Relaxed structures: MgZn4S4Se

In MgZn4S4Se, one S atom in 12 (site 2 of 4) was replaced by P, As or Sb. All runs used one cell of 30 atoms, in which the atoms and the lattice relaxed.

MgZn4S4Se (Cm), relaxed in PBEsol (VASP):
{"group": "Cm", "cell": {"a": 6.673, "b": 3.852, "c": 16.063, "beta": 97.97}, "sites": [["Mg", "2a", 0.3696, 0.5, 0.6083], ["S", "2a", 0.049, 0, 0.1483], ["S", "2a", 0.2804, 0.5, 0.3408], ["S", "2a", 0.3187, 0, 0.9559], ["S", "2a", 0.4207, 0.5, 0.7622], ["Se", "2a", 0.0135, 0.5, 0.54], ["Zn", "2a", 0.0009, 0, 0.0025], ["Zn", "2a", 0.2311, 0.5, 0.1949], ["Zn", "2a", 0.27, 0, 0.8099], ["Zn", "2a", 0.4626, 0, 0.3871]]}

P substituting for S (site 2 of 4) in MgZn4S4Se (Cm), 1 in 12, spin-polarized, relaxed in PBEsol (VASP):
30
Lattice="-0.0012 6.6534 0 5.7614 -3.3277 0 -1.9201 -1.1085 -16.0217" pbc="T T T"
Zn 1.921 -1.109 -15.986
Zn -0.003 2.218 -15.971
Zn 3.839 2.215 -15.971
S 1.924 -1.107 -13.65
S -0.002 2.22 -13.641
S 3.841 2.215 -13.641
Zn 0.004 -0.001 -12.913
Zn 3.84 -0.001 -12.894
Zn 1.921 3.33 -12.913
S 0.002 0.001 -10.587
S 3.841 0 -10.562
S 1.921 3.327 -10.587
Zn 3.843 -2.229 -9.839
Zn 1.912 1.115 -9.839
Zn 0.009 4.441 -9.839
Se 3.841 -2.259 -7.407
Se 1.885 1.129 -7.407
Se 0.034 4.456 -7.408
Mg 3.84 -0.001 -6.336
Mg -0.001 -0.001 -6.203
Mg 1.919 3.326 -6.203
P 3.841 0 -3.867
S 0 -0.001 -3.762
S 1.919 3.327 -3.763
Zn 1.972 -1.079 -3.029
Zn -0.053 2.246 -3.031
Zn 3.839 2.157 -3.031
S 1.913 -1.113 -0.686
S 0.005 2.212 -0.687
S 3.838 2.224 -0.687

Sb substituting for S (site 2 of 4) in MgZn4S4Se (Cm), 1 in 12, spin-polarized, relaxed in PBEsol (VASP):
30
Lattice="-0.0007 6.7033 0.0002 5.8049 -3.3523 0.0002 -1.9358 -1.1176 -16.1665" pbc="T T T"
Zn 1.936 -1.117 -16.109
Zn -0.009 2.235 -16.035
Zn 3.866 2.226 -16.035
S 1.942 -1.113 -13.771
S -0.008 2.238 -13.723
S 3.869 2.225 -13.722
Zn 0.009 -0.006 -13.024
Zn 3.862 -0.005 -12.969
Zn 1.934 3.363 -13.023
S 0.004 -0.001 -10.709
S 1.936 3.355 -10.709
S 3.869 -0.001 -10.634
Zn 3.873 -2.269 -9.952
Zn 1.907 1.137 -9.952
Zn 0.03 4.486 -9.951
Se 3.868 -2.362 -7.522
Se 1.824 1.179 -7.522
Se 0.104 4.529 -7.521
Mg 3.866 -0.003 -6.803
Mg -0.002 -0.001 -6.286
Mg 1.932 3.351 -6.286
Sb 3.872 0.001 -4.062
S 0.001 0 -3.795
S 1.935 3.353 -3.794
Zn 1.848 -1.167 -2.941
Zn 0.089 2.183 -2.941
Zn 3.869 2.337 -2.941
S 1.914 -1.129 -0.626
S 0.019 2.217 -0.626
S 3.864 2.259 -0.626
